Relaxed structures: MnFe2Co

The amount of Ni in MnFe2Co was varied, by putting it in place of one Fe atom in cells of 32, 16 and 8 atoms. In each cell the atoms and the lattice relaxed.

Ni substituting for Fe in MnFe2Co (P2/m), 6.25% Ni, spin-polarized, relaxed in PBE:
32
Lattice="-4.0976 4.0068 -4.6219 4.0976 4.0068 4.6219 5.7542 0 -4.6373" pbc="T T T"
Fe 2.065 4.007 -8.127
Fe -2.058 4.007 -5.785
Fe 0.399 4.007 -5.789
Ni 2.877 4.007 -5.807
Co 2.058 1.977 -4.611
Co 4.507 2.016 -4.638
Co 2.058 6.036 -4.611
Co 4.507 5.998 -4.638
Fe -1.207 4.007 -3.466
Fe 1.262 4.007 -3.487
Fe 3.713 4.007 -3.468
Fe 6.175 4.007 -3.475
Mn 0.426 2.012 -2.314
Mn 2.878 2.002 -2.312
Mn 5.329 1.999 -2.311
Mn 7.802 2.006 -2.325
Mn 0.426 6.001 -2.314
Mn 2.878 6.012 -2.312
Mn 5.329 6.015 -2.311
Mn 7.802 6.008 -2.325
Fe -0.403 4.007 -1.167
Fe 2.051 4.007 -1.173
Fe 4.506 4.007 -1.168
Fe 6.965 4.007 -1.177
Co 1.228 2.001 0.003
Co 3.692 2.002 0
Co 1.228 6.013 0.003
Co 3.692 6.011 0
Fe 2.899 4.007 1.139
Fe 5.347 4.007 1.157
Fe 7.814 4.007 1.154
Fe 3.672 4.007 3.446

Ni substituting for Fe in MnFe2Co (P2/m), 12.5% Ni, spin-polarized, relaxed in PBE:
16
Lattice="4.1062 0 4.6244 -0.8286 4.0136 4.6309 -0.8286 -4.0136 4.6309" pbc="T T T"
Fe 0.411 0 1.138
Mn -0.413 -2.008 2.326
Mn -0.413 2.008 2.326
Ni 1.215 0 3.45
Co 0.401 -2.036 4.653
Co 0.401 2.036 4.653
Fe -0.395 0 5.776
Fe 2.076 0 5.778
Mn 1.229 -2.004 6.951
Mn 1.229 2.004 6.951
Fe 0.389 0 8.091
Fe 2.848 0 8.095
Co 2.028 -2.013 9.26
Co 2.028 2.013 9.26
Fe 1.244 0 10.416
Fe 2.035 0 12.707

Ni substituting for Fe in MnFe2Co (P2/m), 25% Ni, spin-polarized, relaxed in PBE:
8
Lattice="2.488 4.0359 -0.0058 2.488 -4.0359 -0.0058 -1.6476 0 -4.635" pbc="T T T"
Co 2.061 -2.057 -4.617
Co 2.061 2.057 -4.617
Fe -1.216 0 -3.522
Fe 1.306 0 -3.488
Mn 0.421 -2.007 -2.303
Mn 0.421 2.007 -2.303
Fe 2.07 0 -1.167
Ni 4.541 0 -1.203
